Relaxed structures: KTe2O6

In KTe2O6, every K atom was replaced by Li, Na or Rb. Each began in the structure of KTe2O6, and the atoms and the lattice relaxed within its symmetry.

KTe2O6 (Fd-3m), relaxed in PBEsol (GPAW):
{"group": "Fd-3m", "origin": 2, "cell": {"a": 10.36}, "sites": [["K", "8a", 0.125, 0.125, 0.125], ["O", "48f", 0.0703, 0.375, 0.875], ["Te", "16d", 0, 0, 0.5]]}

LiTe2O6 (Fd-3m), unstable to distortion according to a learned potential, relaxed in PBEsol (GPAW):
{"group": "Fd-3m", "origin": 2, "cell": {"a": 10.323}, "sites": [["Li", "8a", 0.125, 0.125, 0.125], ["O", "48f", 0.0717, 0.375, 0.875], ["Te", "16d", 0, 0, 0.5]]}

LiTe2O6 (Fd-3m), unstable to distortion according to a learned potential, relaxed in r2SCAN (our DFT code):
{"group": "Fd-3m", "origin": 2, "cell": {"a": 10.353}, "sites": [["Li", "8a", 0.125, 0.125, 0.125], ["O", "48f", 0.07, 0.375, 0.875], ["Te", "16d", 0, 0, 0.5]]}

RbTe2O6 (Fd-3m), held on the lattice of KTe2O6, relaxed in PBE (our DFT code):
{"group": "Fd-3m", "origin": 2, "cell": {"a": 10.504}, "sites": [["O", "48f", 0.0702, 0.375, 0.875], ["Rb", "8a", 0.125, 0.125, 0.125], ["Te", "16d", 0, 0, 0.5]]}

RbTe2O6 (Fd-3m), held on the lattice of KTe2O6, relaxed in r2SCAN (our DFT code):
{"group": "Fd-3m", "origin": 2, "cell": {"a": 10.382}, "sites": [["O", "48f", 0.0685, 0.375, 0.375], ["Rb", "8b", 0.125, 0.125, 0.625], ["Te", "16c", 0, 0, 0]]}
